Relaxed structures: LaO

In LaO, every O atom was replaced by N, P or S. Each began in the structure of LaO, and the atoms and the lattice relaxed within its symmetry.

LaN (Fm-3m), held on the lattice of LaO, relaxed in PBEsol (GPAW):
{"group": "Fm-3m", "cell": {"a": 5.099}, "sites": [["La", "4a", 0, 0, 0], ["N", "4b", 0, 0, 0.5]]}
